Relaxed structures: Ru2PAs

Films of Ru2PAs with (100) faces were cut to different thicknesses. Each has the bulk's composition, and bare surfaces. Indices refer to the conventional cell of the ordered crystal (Pmn21). The in-plane lattice was held at the bulk's, and all atoms relaxed.

The (100) surface of Ru2PAs (Pmn21), 4.8 Å film, relaxed in PBEsol (VASP):
12
Lattice="5.6173 0 0 0 6.2408 0 0 0 16.1976" pbc="T T F"
As 5.35 0.313 6.32
P 2.512 2.836 6.593
Ru 4.207 4.471 6.781
Ru 1.507 4.916 6.763
Ru 1.311 1.2 8.099
Ru 4.008 1.843 8.099
As 0.287 3.371 8.099
P 3.124 5.959 8.099
Ru 4.207 4.471 9.417
Ru 1.507 4.916 9.435
P 2.512 2.836 9.605
As 5.35 0.313 9.878

The (100) surface of Ru2PAs (Pmn21), 6.4 Å film, relaxed in PBEsol (VASP):
16
Lattice="5.6173 0 0 0 6.2408 0 0 0 17.7964" pbc="T T F"
As 5.365 0.289 6.283
P 2.553 2.88 6.552
Ru 1.485 4.917 6.805
Ru 4.21 4.456 6.855
Ru 1.308 1.237 8.058
Ru 4.015 1.848 8.116
As 0.307 3.426 8.147
P 3.089 5.909 8.098
As 5.31 0.306 9.649
P 2.528 2.789 9.699
Ru 4.31 4.357 9.738
Ru 1.602 4.969 9.68
Ru 1.407 1.336 10.941
Ru 4.132 1.797 10.992
P 3.064 6.001 11.245
As 0.252 3.41 11.513

The (100) surface of Ru2PAs (Pmn21), 8.0 Å film, relaxed in PBEsol (VASP):
20
Lattice="5.6173 0 0 0 6.2408 0 0 0 19.3952" pbc="T T F"
As 5.362 0.283 6.291
P 2.523 2.873 6.577
Ru 1.498 4.944 6.849
Ru 4.2 4.447 6.871
Ru 1.332 1.25 8.092
As 0.303 3.418 8.109
P 3.115 5.933 8.107
Ru 4.026 1.849 8.169
As 5.315 0.365 9.698
P 2.478 2.701 9.698
Ru 4.275 4.381 9.698
Ru 1.563 4.968 9.698
Ru 4.026 1.849 11.226
Ru 1.332 1.25 11.303
As 0.303 3.418 11.286
P 3.115 5.933 11.288
Ru 4.2 4.447 12.524
Ru 1.498 4.944 12.546
P 2.523 2.873 12.818
As 5.362 0.283 13.104

The (100) surface of Ru2PAs (Pmn21), 9.6 Å film, relaxed in PBEsol (VASP):
24
Lattice="5.6173 0 0 0 6.2408 0 0 0 20.994" pbc="T T F"
As 5.394 0.293 6.308
P 2.567 2.882 6.577
Ru 4.222 4.451 6.913
Ru 1.515 4.956 6.887
As 0.332 3.406 8.117
P 3.137 5.949 8.118
Ru 1.355 1.238 8.206
Ru 4.052 1.866 8.22
As 5.299 0.346 9.69
P 2.492 2.724 9.709
Ru 4.258 4.389 9.742
Ru 1.545 4.947 9.735
Ru 1.359 1.268 11.252
Ru 4.073 1.826 11.258
As 0.319 3.466 11.304
P 3.125 5.844 11.285
Ru 4.263 4.358 12.788
Ru 1.565 4.986 12.774
As 5.286 0.285 12.877
P 2.48 2.829 12.876
Ru 1.396 1.331 14.081
Ru 4.102 1.835 14.107
P 3.051 6.002 14.417
As 0.223 3.413 14.686
